Magnetic moments of MgMn6P4 (Amm2)

The starting structure is that of MgCo6P4 (P-6m2), with Co replaced by Mn.

VASP relaxed the atoms and the lattice in PBE, with PBE PAW potentials (Mg, P, Mn_pv), a 520 eV cutoff, Gaussian smearing of 0.1 eV and 8×4×2 k-points along the computed cell's own vectors. The spins are collinear and spin–orbit coupling is left out, so no moment has an orbital part. An atom's moment is the part within a sphere round it, so the atoms' moments needn't add up to the cell's. In a test, such moments on V to Ni lay typically 0.2 to 0.4 μB from measured ordered moments. In a test, a search of spin orders like the one below ended with antiparallel spins for three in four known antiferromagnets, and with parallel ones for seven in eight ferromagnets.

Computing times, on virtual CPUs of a shared Intel Xeon server
Method | k-points | Work | Runs | Total CPU time
PBE (VASP) | 8×4×2 | 1 cell of 22 atoms, relaxed | 10 | 21 h
A total includes any relaxation, mostly from another method's geometry, and further runs for band edges, spin states, other properties or references, whose cells and meshes can differ.

The relaxed crystal lies within 0.1 Å of the higher symmetry P-6m2. In a test of crystals so near a higher symmetry, about one in twenty had stopped over 1 meV per atom short of its minimum. The PBE formation energy is against the pure elements, each relaxed by the same method, and has no fitted corrections. In a test on known compounds, such values lay typically 0.05 eV per atom from measured enthalpies, and over 0.18 in one case of ten. It doesn't show whether the crystal is stable against other compounds.

Net spin moment of the 22-atom cell: PBE gives 0.00 μB
Formation energy: PBE gives −0.567 eV/atom
Volume: PBE gives 12.29 Å³ per atom

In PBE the state given has antiparallel spins that cancel, and no gap or one of under 0.1 eV. Its spins started with sizes of 4 μB on Mn. The cell was doubled to hold this order. The crystal was first relaxed from a start with parallel spins, and two other patterns of signs were then tried at that geometry. The lower lay 1 meV per atom of Mn below the first state, so it was relaxed in its turn and is the one given. The first had parallel spins, with a net moment of 17.62 μB for this cell. So small a difference leaves the true order open. The relaxation kept the symmetry of the atoms and their starting spins. Any distortions of under 0.02 Å were then averaged out. The crystal started in the space group P-6m2 and ended in Amm2. That change may belong to this one state at 0 K, and need not be seen in a sample.

The crystal is orthorhombic (Amm2). Its 22-atom cell in extended XYZ format, in Å:
22
Lattice="0 0 3.3156 6.8484 0 0 0 11.9088 0" pbc="T T T"
Mg 0 11.905 0
Mg 3.424 5.95 0
P 4.989 1.076 1.658
P 1.859 1.076 1.658
P 0 3.983 0
P 3.424 3.78 1.658
P 1.565 7.03 1.658
P 5.283 7.03 1.658
P 3.424 9.938 0
P 0 9.734 1.658
Mn 5.489 4.762 1.658
Mn 0 2.404 1.658
Mn 3.424 0.42 0
Mn 4.791 2.764 0
Mn 2.058 2.764 0
Mn 1.359 4.762 1.658
Mn 2.065 10.717 1.658
Mn 3.424 8.358 1.658
Mn 0 6.374 0
Mn 1.367 8.718 0
Mn 5.482 8.718 0
Mn 4.784 10.717 1.658

Spin moments in μB, in the same order of atoms:
PBE: 0.00 0.00 0.00 0.00 −0.09 −0.08 0.00 0.00 0.09 0.08 1.49 1.64 −1.96 1.99 1.99 1.49 −1.49 −1.64 1.96 −1.99 −1.99 −1.49